Relaxed structures: NbRuN2

In NbRuN2, every Ru atom was replaced by Al, Ti or Mo. Each began in the structure of NbRuN2, and the atoms and the lattice relaxed within its symmetry.

NbMoN2 (P-6), relaxed in PBEsol (Quantum ESPRESSO):
{"group": "P-6", "cell": {"a": 5.145, "c": 5.725}, "sites": [["Mo", "1c", "1/3", "2/3", 0], ["Mo", "2g", 0, 0, 0.2214], ["N", "6l", 0.0018, 0.3869, 0.2462], ["Nb", "1d", "1/3", "2/3", 0.5], ["Nb", "1e", "2/3", "1/3", 0], ["Nb", "1f", "2/3", "1/3", 0.5]]}

NbTiN2 (P-6), held on the lattice of NbRuN2, relaxed in PBEsol (Quantum ESPRESSO):
{"group": "P-6", "cell": {"a": 5.113, "c": 5.709}, "sites": [["N", "6l", 0.0017, 0.3862, 0.2467], ["Nb", "1d", "1/3", "2/3", 0.5], ["Nb", "1e", "2/3", "1/3", 0], ["Nb", "1f", "2/3", "1/3", 0.5], ["Ti", "1c", "1/3", "2/3", 0], ["Ti", "2g", 0, 0, 0.254]]}
